Relaxed structures: TiNi5

Films of TiNi5 with (010) faces were cut to different thicknesses. Each has the bulk's composition, and bare surfaces. The in-plane lattice was held at the bulk's, and all atoms relaxed.

The (010) surface of TiNi5 (Cmmm), 5.3 Å film, relaxed in r2SCAN (VASP):
6
Lattice="3.5648 0 0 0 3.5347 0 0 0 16.5879" pbc="T T F"
Ni 0 0 6.564
Ni 1.782 1.767 6.565
Ni 1.782 0 8.294
Ti 0 1.767 8.294
Ni 0 0 10.024
Ni 1.782 1.767 10.023

The (010) surface of TiNi5 (Cmmm), 5.3 Å film, relaxed in PBEsol (VASP):
6
Lattice="3.5475 0 0 0 3.5216 0 0 0 16.5879" pbc="T T F"
Ni 0 0 6.577
Ni 1.774 1.761 6.577
Ni 1.774 0 8.294
Ti 0 1.761 8.294
Ni 0 0 10.011
Ni 1.774 1.761 10.011

The (010) surface of TiNi5 (Cmmm), 10.5 Å film, relaxed in r2SCAN (VASP):
12
Lattice="3.5648 0 0 0 3.5347 0 0 0 21.8602" pbc="T T F"
Ni 0 0 6.561
Ni 1.782 1.767 6.561
Ni 1.782 0 8.283
Ti 0 1.767 8.26
Ni 0 0 10.064
Ni 1.782 1.767 10.093
Ni 1.782 0 11.768
Ni 0 1.767 11.796
Ti 0 0 13.6
Ni 1.782 1.767 13.577
Ni 1.782 0 15.299
Ni 0 1.767 15.299

The (010) surface of TiNi5 (Cmmm), 10.5 Å film, relaxed in PBEsol (VASP):
12
Lattice="3.5475 0 0 0 3.5216 0 0 0 21.8602" pbc="T T F"
Ni 0 0 6.584
Ni 1.774 1.761 6.584
Ni 1.774 0 8.296
Ti 0 1.761 8.271
Ni 0 0 10.065
Ni 1.774 1.761 10.091
Ni 1.774 0 11.769
Ni 0 1.761 11.795
Ti 0 0 13.589
Ni 1.774 1.761 13.564
Ni 1.774 0 15.276
Ni 0 1.761 15.276

The (010) surface of TiNi5 (Cmmm), 15.8 Å film, relaxed in r2SCAN (VASP):
18
Lattice="3.5648 0 0 0 3.5347 0 0 0 27.1324" pbc="T T F"
Ni 0 0 6.551
Ni 1.782 1.767 6.552
Ni 1.782 0 8.273
Ti 0 1.767 8.252
Ni 0 0 10.051
Ni 1.782 1.767 10.089
Ni 1.782 0 11.768
Ni 0 1.767 11.793
Ti 0 0 13.566
Ni 1.782 1.767 13.566
Ni 0 1.767 15.34
Ni 1.782 0 15.364
Ni 1.782 1.767 17.044
Ni 0 0 17.082
Ni 1.782 0 18.859
Ti 0 1.767 18.88
Ni 0 0 20.581
Ni 1.782 1.767 20.58

The (010) surface of TiNi5 (Cmmm), 15.8 Å film, relaxed in PBEsol (VASP):
18
Lattice="3.5475 0 0 0 3.5216 0 0 0 27.1324" pbc="T T F"
Ni 0 0 6.585
Ni 1.774 1.761 6.586
Ni 1.774 0 8.296
Ti 0 1.761 8.272
Ni 0 0 10.063
Ni 1.774 1.761 10.098
Ni 1.774 0 11.78
Ni 0 1.761 11.802
Ti 0 0 13.566
Ni 1.774 1.761 13.566
Ni 0 1.761 15.331
Ni 1.774 0 15.353
Ni 1.774 1.761 17.034
Ni 0 0 17.07
Ni 1.774 0 18.836
Ti 0 1.761 18.86
Ni 0 0 20.548
Ni 1.774 1.761 20.547

The (010) surface of TiNi5 (Cmmm), 21.1 Å film, relaxed in r2SCAN (VASP):
24
Lattice="3.5648 0 0 0 3.5347 0 0 0 32.4047" pbc="T T F"
Ni 0 0 6.553
Ni 1.782 1.767 6.553
Ti 0 1.767 8.248
Ni 1.782 0 8.275
Ni 0 0 10.051
Ni 1.782 1.767 10.086
Ni 1.782 0 11.766
Ni 0 1.767 11.79
Ti 0 0 13.56
Ni 1.782 1.767 13.56
Ni 0 1.767 15.327
Ni 1.782 0 15.362
Ni 1.782 1.767 17.043
Ni 0 0 17.078
Ni 1.782 0 18.845
Ti 0 1.767 18.844
Ni 0 0 20.615
Ni 1.782 1.767 20.638
Ni 1.782 0 22.319
Ni 0 1.767 22.353
Ni 1.782 1.767 24.13
Ti 0 0 24.157
Ni 1.782 0 25.852
Ni 0 1.767 25.852

The (010) surface of TiNi5 (Cmmm), 21.1 Å film, relaxed in PBEsol (VASP):
24
Lattice="3.5475 0 0 0 3.5216 0 0 0 32.4047" pbc="T T F"
Ni 0 0 6.579
Ni 1.774 1.761 6.58
Ni 1.774 0 8.293
Ti 0 1.761 8.267
Ni 0 0 10.061
Ni 1.774 1.761 10.096
Ni 1.774 0 11.779
Ni 0 1.761 11.802
Ti 0 0 13.566
Ni 1.774 1.761 13.566
Ni 0 1.761 15.326
Ni 1.774 0 15.359
Ni 1.774 1.761 17.045
Ni 0 0 17.078
Ni 1.774 0 18.839
Ti 0 1.761 18.839
Ni 0 0 20.603
Ni 1.774 1.761 20.626
Ni 1.774 0 22.309
Ni 0 1.761 22.344
Ti 0 0 24.137
Ni 1.774 1.761 24.112
Ni 1.774 0 25.825
Ni 0 1.761 25.825
